Relaxed structures: MgW

Biaxial strain was applied to MgW in the (010) plane. Positive strain is tensile. The atoms and the rest of the lattice relaxed, so that the only stress is the imposed one.

MgW (Cmmm), relaxed in PBEsol:
{"group": "Cmmm", "cell": {"a": 3.355, "b": 4.218, "c": 4.698}, "sites": [["Mg", "2d", 0, 0, 0.5], ["W", "2b", 0, 0.5, 0]]}

MgW (Cmmm), -1% biaxial strain in the (010) plane, relaxed in PBEsol:
{"group": "Cmmm", "cell": {"a": 3.321, "b": 4.245, "c": 4.651}, "sites": [["Mg", "2d", 0, 0, 0.5], ["W", "2b", 0, 0.5, 0]]}

MgW (Cmmm), -2% biaxial strain in the (010) plane, relaxed in PBEsol:
{"group": "Cmmm", "cell": {"a": 3.288, "b": 4.274, "c": 4.604}, "sites": [["Mg", "2d", 0, 0, 0.5], ["W", "2b", 0, 0.5, 0]]}

MgW (Cmmm), -3% biaxial strain in the (010) plane, relaxed in PBEsol:
{"group": "Cmmm", "cell": {"a": 3.254, "b": 4.303, "c": 4.557}, "sites": [["Mg", "2d", 0, 0, 0.5], ["W", "2b", 0, 0.5, 0]]}

MgW (Cmmm), -3% biaxial strain in the (010) plane, other dimensions held, relaxed in PBEsol:
{"group": "Cmmm", "cell": {"a": 3.254, "b": 4.218, "c": 4.557}, "sites": [["Mg", "2d", 0, 0, 0.5], ["W", "2b", 0, 0.5, 0]]}
